Crystal record: Li4Sr3SnSiN6 (Cm)

This crystal was derived from Li4Sr3Ge2N6 (C2/m) by replacing 50% of the Ge by Sn in an ordered pattern, then replacing Ge by Si.

How was it computed?
We optimised the atoms and lattice with plane-wave r2SCAN in our DFT code, keeping the symmetry. We then ran the hybrid HSE06 (VASP) on the result. For comparison we relaxed it with PBEsol (our DFT code).

Computing times, on virtual CPUs of a shared AMD EPYC server
Method | k-points | One run
r2SCAN (our DFT code) | 5×5×4 | 88 s on 1 CPU
PBEsol (our DFT code) | 5×5×4 | 49 s on 1 CPU
r2SCAN+rVV10 (VASP) | 5×5×4 | not given
MS0 (VASP) | 5×5×4 | not given
HSE06 (VASP) | 3×3×2 | not given
DD-r2SCANH (our DFT code) | 3×3×2 | 69 s on 1 CPU
One run is the wall time to compute the 15-atom cell from scratch, at fixed geometry with those k-points, plus any analysis of its bands, orbitals and charges, which differs between methods. One run of DD-r2SCANH (our DFT code) leaves out the run for its permittivity.

Where are the atoms?
The crystal is monoclinic (Cm). Its primitive cell in POSCAR format:
Li4Sr3SnSiN6
1.0
3.0803 -5.1024 -0.0361
3.0803 5.1024 -0.0361
-0.2159 0 6.3786
Li N Sn Si Sr
4 6 1 1 3
Direct
0.8183 0.4176 0.9107
0.1888 0.5215 0.1321
0.5215 0.1888 0.1321
0.4176 0.8183 0.9107
0.3274 0.3274 0.3456
0.7316 0.7316 0.5931
0.8483 0.5581 0.2005
0.1298 0.4655 0.8071
0.4655 0.1298 0.8071
0.5581 0.8483 0.2005
0.4063 0.4063 0.6819
0.6224 0.6224 0.3167
0.9631 0.9631 0.9741
0.8107 0.1904 0.4939
0.1904 0.8107 0.4939

What does the calculation predict?
Band gap (eV): r2SCAN gives 2.41, HSE06 gives 3.11, PBEsol gives 1.95
Formation energy (eV/atom): r2SCAN gives −0.805, PBEsol gives −0.746
Volume per atom (Å³): r2SCAN gives 13.36, PBEsol gives 13.19
Mean static permittivity: r2SCAN gives 21.2, PBEsol gives 24.7
Bulk modulus (GPa): PBEsol gives 83

In r2SCAN the gap is indirect; the valence edge is mainly N p; the conduction edge is mainly N s and Sr s.

What is known of its stability?
At 0 K, r2SCAN finds no imaginary vibration at the zone centre.